Crystal record: Hg4ZnSe2Te3 (Imm2)

The starting structure is that of HgTe (F-43m), with 2/5 of the Te replaced by Se and 1/5 of the Hg replaced by Zn in one ordered arrangement.

We optimised the atoms and lattice with plane-wave r2SCAN in our DFT code, keeping the symmetry. For comparison we relaxed it with PBEsol (our DFT code) and the machine-learned potential PET-MAD-S 1.6.

Computing times, on virtual CPUs of a shared Intel Xeon server
Method | k-points | One run
r2SCAN (our DFT code) | 5×5×5 | 2 min on 4 CPUs
r2SCAN (VASP) | 5×5×5 | not given
PBEsol (our DFT code) | 5×5×5 | 2.1 min on 2 CPUs
r2SCAN+D3(BJ) (our DFT code) | 5×5×5 | 3 min on 1 CPU
PET-MAD-S 1.6 | n/a | under 1 s on 1 CPU
One run is the wall time to compute the 10-atom cell from scratch, at fixed geometry with those k-points, plus any analysis of its bands, orbitals and charges, which differs between methods.

The crystal is orthorhombic (Imm2). Its primitive cell in extended XYZ format, in Å:
10
Lattice="-4.4641 0 0 0 4.4887 0 -2.232 2.2444 -15.7493" pbc="T T T"
Zn -2.232 2.244 -9.184
Se -2.232 4.489 -4.971
Se -4.464 2.244 -7.969
Te -2.232 4.489 -10.613
Te -4.464 2.244 -14.058
Te -4.464 2.244 -1.75
Hg -4.464 4.489 -0.039
Hg -2.232 2.244 -3.472
Hg -4.464 4.489 -6.472
Hg -4.464 4.489 -12.344

Zn has 2 Se at 2.54 and 2 Te at 2.66 Å.

Property | Method and value
Formation energy (eV/atom) | r2SCAN gives −0.290, PBEsol gives −0.218, PET-MAD-S 1.6 gives −0.310
Volume per atom (Å³) | r2SCAN gives 31.56, PBEsol gives 30.76, PET-MAD-S 1.6 gives 31.61
Bulk modulus (GPa) | PET-MAD-S 1.6 gives 44

It has no band gap in r2SCAN.

At 0 K, PET-MAD-S 1.6 finds no imaginary vibration in a supercell of 40 atoms.